Relaxed structures: Ta5NbC3

In Ta5NbC3, every Nb atom was replaced by Ti, V or Zr. Each began in the structure of Ta5NbC3, and the atoms and the lattice relaxed within its symmetry.

Ta5TiC3 (P3m1), relaxed in PBEsol:
{"group": "P3m1", "cell": {"a": 3.082, "c": 14.73}, "sites": [["C", "1a", 0, 0, 0.334], ["C", "1a", 0, 0, 0.6687], ["C", "1a", 0, 0, 0.9987], ["Ta", "1b", "1/3", "2/3", 0.0834], ["Ta", "1b", "1/3", "2/3", 0.419], ["Ta", "1c", "2/3", "1/3", 0.2491], ["Ta", "1c", "2/3", "1/3", 0.5845], ["Ta", "1c", "2/3", "1/3", 0.9135], ["Ti", "1b", "1/3", "2/3", 0.7492]]}

Ta5TiC3 (P3m1), relaxed in r2SCAN+D3(BJ)-ATM:
{"group": "P3m1", "cell": {"a": 3.091, "c": 14.779}, "sites": [["C", "1a", 0, 0, 0.334], ["C", "1a", 0, 0, 0.6683], ["C", "1a", 0, 0, 0.9989], ["Ta", "1b", "1/3", "2/3", 0.0838], ["Ta", "1b", "1/3", "2/3", 0.4192], ["Ta", "1c", "2/3", "1/3", 0.2489], ["Ta", "1c", "2/3", "1/3", 0.584], ["Ta", "1c", "2/3", "1/3", 0.9134], ["Ti", "1b", "1/3", "2/3", 0.7495]]}

Ta5VC3 (P3m1), relaxed in r2SCAN+D3(BJ)-ATM:
{"group": "P3m1", "cell": {"a": 3.076, "c": 14.567}, "sites": [["C", "1a", 0, 0, 0.3347], ["C", "1a", 0, 0, 0.6755], ["C", "1a", 0, 0, 0.9941], ["Ta", "1b", "1/3", "2/3", 0.0807], ["Ta", "1b", "1/3", "2/3", 0.4213], ["Ta", "1c", "2/3", "1/3", 0.2482], ["Ta", "1c", "2/3", "1/3", 0.5887], ["Ta", "1c", "2/3", "1/3", 0.9078], ["V", "1b", "1/3", "2/3", 0.7489]]}

Ta5ZrC3 (P3m1), relaxed in PBEsol:
{"group": "P3m1", "cell": {"a": 3.117, "c": 14.991}, "sites": [["C", "1a", 0, 0, 0.0056], ["C", "1a", 0, 0, 0.3326], ["C", "1a", 0, 0, 0.6579], ["Ta", "1b", "1/3", "2/3", 0.0879], ["Ta", "1b", "1/3", "2/3", 0.4152], ["Ta", "1c", "2/3", "1/3", 0.25], ["Ta", "1c", "2/3", "1/3", 0.5775], ["Ta", "1c", "2/3", "1/3", 0.9227], ["Zr", "1b", "1/3", "2/3", 0.7507]]}

Ta5ZrC3 (P3m1), relaxed in r2SCAN+D3(BJ)-ATM:
{"group": "P3m1", "cell": {"a": 3.129, "c": 15.037}, "sites": [["C", "1a", 0, 0, 0.0058], ["C", "1a", 0, 0, 0.3326], ["C", "1a", 0, 0, 0.6573], ["Ta", "1b", "1/3", "2/3", 0.0883], ["Ta", "1b", "1/3", "2/3", 0.4155], ["Ta", "1c", "2/3", "1/3", 0.2497], ["Ta", "1c", "2/3", "1/3", 0.5772], ["Ta", "1c", "2/3", "1/3", 0.9224], ["Zr", "1b", "1/3", "2/3", 0.7513]]}
